Relaxed structures: WB

Films of WB with (110) faces were cut to different thicknesses. Each has the bulk's composition, and bare surfaces. The in-plane lattice was held at the bulk's, and all atoms relaxed.

WB (I41/amd), relaxed in LDA:
{"group": "I4_1/amd", "origin": 2, "cell": {"a": 3.101, "c": 16.776}, "sites": [["B", "8e", 0, 0.25, 0.031], ["W", "8e", 0, 0.25, 0.178]]}

The (110) surface of WB (I41/amd), 4.4 Å film, relaxed in LDA:
16
Lattice="4.3852 0 0 -2.1926 8.3882 0 0 0 16.2889" pbc="T T F"
B 1.076 1.381 6.788
B 0.02 2.813 6.788
B 2.172 5.575 6.788
B 1.117 7.007 6.788
W 3.282 0.853 7.157
W 2.2 3.341 7.157
W -0.007 5.047 7.157
W -1.089 7.535 7.157
W 1.089 0.853 9.132
W 0.007 3.341 9.132
W 2.186 5.047 9.132
W 1.103 7.535 9.132
B 3.269 1.381 9.501
B 2.213 2.813 9.501
B -0.02 5.575 9.501
B -1.076 7.007 9.501

The (110) surface of WB (I41/amd), 5.5 Å film, relaxed in LDA:
20
Lattice="4.3852 0 0 -2.1926 8.3882 0 0 0 17.3852" pbc="T T F"
B 0.026 2.678 6.479
B 2.167 5.71 6.479
W 2.195 3.343 6.664
W -0.002 5.046 6.664
B 1.062 1.449 7.3
B 1.131 6.939 7.3
W 3.275 0.92 7.664
W -1.082 7.469 7.664
B 2.193 2.598 8.693
W 0 3.315 8.693
W 2.193 5.073 8.693
B 0 5.79 8.693
W 1.11 0.92 9.721
W 1.082 7.469 9.721
B 3.323 1.449 10.085
B -1.131 6.939 10.085
W 2.19 3.343 10.721
W 0.002 5.046 10.721
B -0.026 2.678 10.906
B 2.218 5.71 10.906

The (110) surface of WB (I41/amd), 6.6 Å film, relaxed in LDA:
24
Lattice="4.3852 0 0 -2.1926 8.3882 0 0 0 18.4816" pbc="T T F"
B 0.024 2.727 6.567
B 2.169 5.661 6.567
W 2.199 3.356 6.761
W -0.006 5.032 6.761
B 1.059 1.381 7.038
B 1.133 7.008 7.038
W 3.261 0.899 7.557
W -1.068 7.489 7.557
B 2.213 2.673 8.82
W 0.026 3.324 8.83
W 2.167 5.064 8.83
B -0.021 5.715 8.82
W 1.071 0.87 9.652
B 3.268 1.521 9.662
B -1.076 6.867 9.662
W 1.122 7.518 9.652
W 2.22 3.295 10.924
W -0.028 5.093 10.924
B 0.037 2.813 11.444
B 2.156 5.575 11.444
W 3.283 0.838 11.72
W -1.09 7.55 11.72
B 1.072 1.467 11.915
B 1.12 6.922 11.915
